Tetragonal CoSnNi6 from first principles

This crystal was derived from MnNi3 (Pm-3m) by making a 2 + 2 superlattice of Mn and Sn (001) planes, then replacing Mn by Co.

Method
VASP relaxed the cell in r2SCAN, with PBE PAW potentials (Co, Ni, Sn_d), a 500 eV cutoff, Gaussian smearing of 0.1 eV. That geometry also served for SOGGA (VASP). A copy was also relaxed with PBEsol (VASP) and the machine-learned potential MACE-MPA-0.

Computing times, on virtual CPUs of a shared Intel Xeon server
Method | k-points | One run
r2SCAN (VASP) | 8×8×2 | not given
PBEsol (VASP) | 8×8×2 | not given
SOGGA (VASP) | 8×8×2 | not given
rSCAN (VASP) | 8×8×2 | not given
MACE-MPA-0 | n/a | under 1 s on 1 CPU
PBEsol+DMFT (w2dynamics) | 10×10×2 | 18 min on 16 CPUs
One run is the wall time to compute the 16-atom cell from scratch, at fixed geometry with those k-points, plus any analysis of its bands, orbitals and charges, which differs between methods. DMFT's k-points and times are for primitive cells, which can have fewer atoms, and one run covers its bands and all the iterations of its loop.

r2SCAN tends to overstate a metal's moments. Optical values are for the mean permittivity over polarisations, from direct transitions, broadened by 0.1 eV or more, and lack excitons, local fields and phonons. They have a k-mesh of their own (12×12×4), which can leave them a few per cent off. Free electrons have Gaussian fillings of 0.2 eV here, and an assumed damping of 0.1 eV. In tests on known metals, the reflectance of orange or red light was typically 5 points off, but up to 30 in coloured ones such as copper and gold. In tests on known crystals, the index and extinction at 193 nm were typically 0.1 off, and at times 0.6. SOGGA is a GGA for solids, which keeps the gradient expansion to second order. The density of states is a broadened average over interpolated bands, and can be 20% or more from the value at the Fermi level itself. The spins were started parallel, and another order may lie lower.

Structure
Tetragonal, P4/mmm (No. 123), with a = 3.615 Å, c = 14.271 Å
Sn 2g (0, 0, 0.1328)
Co 2g (0, 0, 0.3835)
Ni 2f (0, 1/2, 0), 4i (0, 1/2, 0.2667), 2e (0, 1/2, 1/2), 2h (1/2, 1/2, 0.1313), 2h (1/2, 1/2, 0.3821)

Properties
Property | r2SCAN | PBEsol | MACE-MPA-0 | SOGGA
Formation energy (eV/atom) | −0.043 | −0.079 | −0.064 | n/a
Spin moment per atom (μB) | 0.58 | 0.48 | n/a | 0.50
Volume per atom (Å³) | 11.65 | 11.43 | 11.91 | n/a
Reflectance at 589 nm (%) | 68.2 | 67.1 | n/a | 66.7
Refractive index at 589 nm | 2.22 | 2.25 | n/a | 2.24
Extinction coefficient at 193 nm | 2.07 | 2.06 | n/a | 2.03
Bulk modulus (GPa) | n/a | n/a | 188 | n/a
Density of states within 0.4 eV of E_F (states/eV per atom) | 0.92 | 1.14 | n/a | 1.16

It has no band gap in r2SCAN, and the states at the Fermi level are mainly Ni d. Dynamical mean-field theory (PBEsol+DMFT in w2dynamics; U = 7.3 eV and J = 0.88 eV on Co d; U = 8.5 eV and J = 0.93 eV on Ni d) describes the paramagnet at 600 K. Such results depend on U and J. The paramagnet is a bad metal, in which d electrons of Co scatter too strongly to form quasiparticles, so it has no mass enhancement. It has unscreened d moments of up to 1.5 μB.

Stability
At 0 K, MACE-MPA-0 finds no imaginary vibration in a supercell of 64 atoms.